Relaxed structures: W

Biaxial strain was applied to pure W in the (001) plane. Positive strain is tensile. The atoms and the rest of the lattice relaxed, so that the only stress is the imposed one.

W (Im-3m), -1% biaxial strain in the (001) plane, relaxed in PBEsol (our DFT code):
{"group": "I4/mmm", "cell": {"a": 3.122, "c": 3.179}, "sites": [["W", "2a", 0, 0, 0]]}

W (Im-3m), -1% biaxial strain in the (001) plane, relaxed in PBE (Quantum ESPRESSO):
{"group": "I4/mmm", "cell": {"a": 3.15, "c": 3.208}, "sites": [["W", "2a", 0, 0, 0]]}

W (Im-3m), -1% biaxial strain in the (001) plane, relaxed in r2SCAN (our DFT code):
{"group": "I4/mmm", "cell": {"a": 3.137, "c": 3.194}, "sites": [["W", "2a", 0, 0, 0]]}

W (Im-3m), -2% biaxial strain in the (001) plane, relaxed in PBEsol (our DFT code):
{"group": "I4/mmm", "cell": {"a": 3.09, "c": 3.204}, "sites": [["W", "2a", 0, 0, 0]]}

W (Im-3m), -2% biaxial strain in the (001) plane, relaxed in PBE (Quantum ESPRESSO):
{"group": "I4/mmm", "cell": {"a": 3.118, "c": 3.234}, "sites": [["W", "2a", 0, 0, 0]]}

W (Im-3m), -2% biaxial strain in the (001) plane, relaxed in r2SCAN (our DFT code):
{"group": "I4/mmm", "cell": {"a": 3.105, "c": 3.219}, "sites": [["W", "2a", 0, 0, 0]]}

W (Im-3m), -3% biaxial strain in the (001) plane, relaxed in PBEsol (our DFT code):
{"group": "I4/mmm", "cell": {"a": 3.059, "c": 3.232}, "sites": [["W", "2a", 0, 0, 0]]}

W (Im-3m), -3% biaxial strain in the (001) plane, relaxed in r2SCAN (our DFT code):
{"group": "I4/mmm", "cell": {"a": 3.073, "c": 3.244}, "sites": [["W", "2a", 0, 0, 0]]}

W (Im-3m), -3% biaxial strain in the (001) plane, other dimensions held, relaxed in PBEsol (our DFT code):
{"group": "I4/mmm", "cell": {"a": 3.059, "c": 3.153}, "sites": [["W", "2a", 0, 0, 0]]}

W (Im-3m), -3% biaxial strain in the (001) plane, other dimensions held, relaxed in PBE (Quantum ESPRESSO):
{"group": "I4/mmm", "cell": {"a": 3.086, "c": 3.182}, "sites": [["W", "2a", 0, 0, 0]]}

W (Im-3m), -3% biaxial strain in the (001) plane, other dimensions held, relaxed in r2SCAN (our DFT code):
{"group": "I4/mmm", "cell": {"a": 3.073, "c": 3.168}, "sites": [["W", "2a", 0, 0, 0]]}
